Monoclinic BiSbS4 from first principles

BiSbS4 was derived from BiS2 (C2/m) by replacing 50% of the Bi by Sb in an ordered pattern.

How was it computed?
HSE06+D3: hybrid DFT (VASP), gave the structure
r2SCAN+D3(BJ): meta-GGA DFT (VASP), relaxed for itself
OFR2: meta-GGA DFT (VASP), at the HSE06+D3 geometry

Computing times, on virtual CPUs of a shared Intel Xeon server
Method | k-points | One run
HSE06+D3 (VASP) | 3×3×3 | 7.4 min on 16 CPUs
r2SCAN+D3(BJ) (VASP) | 7×7×7 | 5.4 min on 8 CPUs
OFR2 (VASP) | 7×7×7 | 4.4 min on 4 CPUs
One run is the wall time to compute the 12-atom cell from scratch, at fixed geometry with those k-points, plus any analysis of its bands, orbitals and charges, which differs between methods. Semilocal runs correct the energies, forces and stresses of HSE06+D3 (VASP) for a coarse k-mesh, and a single run's time leaves them out.

Spin-orbit coupling is left out of the properties listed below, though the crystal holds Bi and Sb. The formation energy's elemental references include the S8 molecule. HSE06+D3 (VASP): In tests on layered crystals, this functional mostly had a layer's own lattice within 1%, but put the layers 2 to 3% too far apart. OFR2 is an orbital-free form of r2SCAN, made for metals, which takes the density's Laplacian in place of the kinetic energy density. OFR2 typically makes a semiconductor's gap 1.0 eV too narrow. The HSE06+D3 k-mesh is coarse, which can put its gap about 0.1 eV off.

Where are the atoms?
data_BiSbS4
_symmetry_space_group_name_H-M 'Cm'
_symmetry_Int_Tables_number 8
_cell_length_a 15.502
_cell_length_b 3.959
_cell_length_c 11.607
_cell_angle_alpha 90
_cell_angle_beta 125.78
_cell_angle_gamma 90
loop_
_atom_site_label
_atom_site_fract_x
_atom_site_fract_y
_atom_site_fract_z
S1 0.838 0 0.1519
S2 0.1637 0 0.8513
S3 0.711 0 0.3542
S4 0.2895 0 0.6483
S5 0.5746 0 0.5459
S6 0.4151 0 0.4555
S7 0.5404 0 0.9485
S8 0.4728 0 0.057
Sb1 0.8811 0 0.5896
Bi1 0.1085 0 0.4029
Bi2 0.8093 0 0.9101
Sb2 0.196 0 0.0849

What does the calculation predict?
Band gap (eV): HSE06+D3 gives 1.72, r2SCAN+D3(BJ) gives 1.27, OFR2 gives 1.14
Formation energy (eV/atom): r2SCAN+D3(BJ) gives −0.373
Volume per atom (Å³): HSE06+D3 gives 24.08, r2SCAN+D3(BJ) gives 23.83
Harmonic-mean electron mass (m_e): r2SCAN+D3(BJ) gives 0.533

In HSE06+D3 the gap is indirect. Rev-vdW-DF2 in the program VASP disagrees on the harmonic-mean electron mass, giving 0.399 m_e.

What is known of its stability?
Its HSE06+D3 energy of mixing from BiS2 and SbS2 in the C2/m structure is +4 meV/atom.